Tetragonal CsKMnF4 from first principles

CsKMnF4 was derived from RbKMnF4 (I4mm; itself made from Rb2MnF4 by substitution) by replacing Rb by Cs.

How was it computed?
Structure relaxed by PBEsol in the program GPAW. Also run on that structure: the hybrid HSE06 (VASP). Relaxed separately: local-orbital PBEsol+U (SIESTA; U = 4 eV on Mn 3d).

Computing times, on virtual CPUs of a shared server
Method | k-points | One run
PBEsol (GPAW) | 6×6×6 | 5.4 min on 4 CPUs
PBEsol+U (SIESTA) | 6×6×6 | not given
r2SCAN (VASP) | 6×6×6 | not given
HSE06 (VASP) | 3×3×3 | not given
One run is the wall time to compute the 7-atom cell from scratch, at fixed geometry with those k-points, plus any analysis of its bands, orbitals and charges, which differs between methods.

The HSE06 k-mesh misses a band edge, which was reached by a step of 0.47 eV along the PBEsol bands. The formation energy's elemental references include antiferromagnetic fcc Mn. The spins were started parallel, and another order may lie lower.

Where are the atoms?
The crystal is tetragonal (I4mm). Its primitive cell in fractional coordinates:
a, b, c = 4.265, 4.265, 7.595 Å; α, β, γ = 106.31°, 73.69°, 90°
F 0.1492 0.8508 0.7016
F 0.8486 0.1514 0.3029
F 0.5075 0.9925 0.985
F 0.0075 0.4925 0.985
K 0.637 0.363 0.7259
Mn 0.0004 0.9996 0.9993
Cs 0.3498 0.6502 0.3004

Mn has 6 F at 2.08 to 2.13 Å.

What is known of its stability?
At 0 K, the machine-learned potential CHGNet 0.3.0+D3(BJ) finds it unstable, with imaginary vibration in a supercell of 28 atoms (down to 43i cm⁻¹).

What does the calculation predict?
Property | PBEsol | HSE06 | PBEsol+U
Band gap (eV) | 1.48 | 4.32 | 2.99
Formation energy (eV/atom) | −2.528 | n/a | n/a
Spin moment per atom (μB) | 0.71 | 0.71 | 0.71
Volume per atom (Å³) | 18.12 | n/a | 17.95
Harmonic-mean electron mass (m_e) | 0.478 | n/a | 0.468

In PBEsol the valence edge is mainly Mn d and F p; the conduction edge is mainly Mn s and F s.